Relaxed structures: CaIrO3

One point defect at a time was put into CaIrO3: O vacancy (5-fold site); Ca vacancy. The perfect cell has 30 atoms. Its lattice was held, and the atoms relaxed.

CaIrO3 (Cmcm), spin-polarized, relaxed in PBEsol (VASP):
{"group": "Cmcm", "cell": {"a": 3.181, "b": 9.7, "c": 7.269}, "sites": [["Ca", "4c", 0, 0.2522, 0.75], ["Ir", "4b", 0, 0.5, 0], ["O", "4c", 0, 0.422, 0.25], ["O", "8f", 0, 0.1261, 0.0497]]}

A neutral O vacancy (5-fold site) in CaIrO3 (Cmcm), 30-atom cell, spin-polarized, relaxed in PBEsol (VASP):
29
Lattice="4.7716 4.8502 0 -4.7716 4.8502 0 0 0 7.2687" pbc="T T T"
Ir 0.115 4.846 0.003
Ir 3.066 4.846 0.003
O 0.071 1.27 0.343
O -1.661 6.12 0.343
O 1.591 6.083 0.374
Ca -1.561 2.429 1.798
O -3.181 4.097 1.803
O 0.068 4.104 1.819
O 3.113 4.104 1.819
Ca -0.03 7.28 1.798
Ca 1.591 2.357 1.884
O -0.018 1.216 3.276
O -1.572 6.066 3.276
O 1.591 6.09 3.275
Ir -3.181 4.845 3.627
Ir 0.01 4.846 3.64
Ir 3.171 4.846 3.64
O -1.588 3.606 3.969
O -0.003 8.456 3.969
O 1.591 3.641 4.093
O -3.181 5.603 5.444
Ca 1.591 7.334 5.419
Ca -0.054 2.412 5.452
O 0.047 5.577 5.458
O 3.134 5.577 5.458
Ca -1.537 7.263 5.452
O -1.542 3.634 6.901
O -0.049 8.485 6.901
Ir -3.181 4.844 7.256

A neutral Ca vacancy in CaIrO3 (Cmcm), 30-atom cell, spin-polarized, relaxed in PBEsol (VASP):
{"group": "Amm2", "cell": {"a": 7.269, "b": 9.543, "c": 9.7}, "sites": [["Ca", "2b", 0.5, 0, 0.5867], ["Ca", "4d", 0, 0.1828, 0.5819], ["Ca", "4e", 0.5, 0.1661, 0.0828], ["Ir", "4c", 0.247, 0, 0.8331], ["Ir", "8f", 0.2488, 0.1652, 0.3325], ["O", "2a", 0, 0, 0.7541], ["O", "2b", 0.5, 0, 0.9067], ["O", "4c", 0.2039, 0, 0.4615], ["O", "4c", 0.3138, 0, 0.2167], ["O", "4d", 0, 0.1657, 0.2646], ["O", "4e", 0.5, 0.1673, 0.4101], ["O", "8f", 0.204, 0.1687, 0.9537], ["O", "8f", 0.2986, 0.1676, 0.7062]]}
